AgCrF5 (Immm)

The starting structure is a calculated one from the Alexandria database (agm005738353).

How was it computed?
We optimised the atoms and lattice with plane-wave PBEsol in VASP, keeping the symmetry. We then ran r2SCAN (VASP) and OFR2 (VASP) on the result.

Computing times, on virtual CPUs of a shared AMD EPYC server
Method | k-points | One run
PBEsol (VASP) | 12×12×12 | 4.7 min on 16 CPUs
r2SCAN (VASP) | 12×12×12 | 19 min on 16 CPUs
OFR2 (VASP) | 12×12×12 | 7.1 min on 16 CPUs
One run is the wall time to compute the 7-atom cell from scratch, at fixed geometry with those k-points, plus any analysis of its bands, orbitals and charges, which differs between methods.

A machine-learned potential finds that this structure, once disturbed, distorts and gains at least 19 meV per atom. PBEsol often misses the gap of magnetic compounds like this one. OFR2 is an orbital-free form of r2SCAN, made for metals, which takes the density's Laplacian in place of the kinetic energy density. The density of states is a broadened average over interpolated bands, and can be 20% or more from the value at the Fermi level itself. The spins were started parallel. A review of the runs doubts the density of states, as the average over energy may be far from the value at the Fermi level itself, and can even change the other way.

Where are the atoms?
The crystal is orthorhombic, Immm (No. 71), with a = 3.791 Å, b = 6.544 Å, c = 8.157 Å. Its sites are F 2d (0, 1/2, 0), 4h (1/2, 0.220, 0), 4i (0, 0, 0.279); Cr 2c (0, 0, 1/2); Ag 2a (0, 0, 0).

What does the calculation predict?
Method | Formation energy (eV/atom) | Spin moment per atom (μB) | Volume per atom (Å³) | Density of states within 0.4 eV of E_F (states/eV per atom)
PBEsol | −2.016 | 0.29 | 14.45 | 0.60
r2SCAN | n/a | 0.29 | n/a | 0.50
OFR2 | n/a | 0.29 | n/a | 0.54

It has no band gap in PBEsol, and the states at the Fermi level are mainly Cr d.

What is known of its stability?
In PBEsol an antiparallel order lies 12 meV per Cr atom lower.